Trigonal Ag3AuI4 from first principles

The starting structure is that of AgI (P6_3mc), with 1/4 of the Ag replaced by Au in one ordered arrangement.

How was it computed?
VASP relaxed the cell in PBE+D3(BJ), with PBE PAW potentials (Ag, I, Au), a 450 eV cutoff, Gaussian smearing of 0.02 eV. That geometry also served for the hybrid PBE0@PBE (GPAW).

Computing times, on virtual CPUs of a shared server
Method | k-points | One run
PBE+D3(BJ) (VASP) | 7×7×2 | not given
r2SCAN+rVV10 (VASP) | 7×7×2 | not given
PBE0@PBE (GPAW) | 4×4×1 | 2.3 min on 2 CPUs
One run is the wall time to compute the 8-atom cell from scratch, at fixed geometry with those k-points, plus any analysis of its bands, orbitals and charges, which differs between methods.

A machine-learned potential finds that this structure, once disturbed, distorts and gains at least 6 meV per atom. Spin-orbit coupling is left out of the properties listed below, though the crystal holds I. The formation energy's elemental references include the I2 molecule.

Where are the atoms?
data_Ag3AuI4
_symmetry_space_group_name_H-M 'P3m1'
_symmetry_Int_Tables_number 156
_cell_length_a 4.4
_cell_length_b 4.4
_cell_length_c 14.64
_cell_angle_alpha 90
_cell_angle_beta 90
_cell_angle_gamma 120
loop_
_atom_site_label
_atom_site_fract_x
_atom_site_fract_y
_atom_site_fract_z
Ag1 0 0 0.3221
Ag2 0.6667 0.3333 0.4277
Ag3 0.3333 0.6667 0.9258
I1 0 0 0.0197
I2 0.6667 0.3333 0.2303
I3 0.3333 0.6667 0.7289
I4 0 0 0.5188
Au1 0 0 0.8267

What is known of its stability?
At 0 K, the machine-learned potential PET-OMAD-S+D3(BJ) finds no imaginary vibration in a supercell of 32 atoms.

What does the calculation predict?
Band gap (eV): PBE+D3(BJ) gives 0.99, PBE0@PBE gives 2.59
Formation energy (eV/atom): PBE+D3(BJ) gives −0.313
Volume per atom (Å³): PBE+D3(BJ) gives 30.69

In PBE+D3(BJ) the gap is direct; the valence edge is mainly I p; the conduction edge is mainly I p, Au s and Ag s. The machine-learned potential PET-OMAD-S+D3(BJ) disagrees on the volume per atom, giving 28.15 Å³. The tight-binding model GFN1-xTB has no result, as it relaxes the crystal to another structure.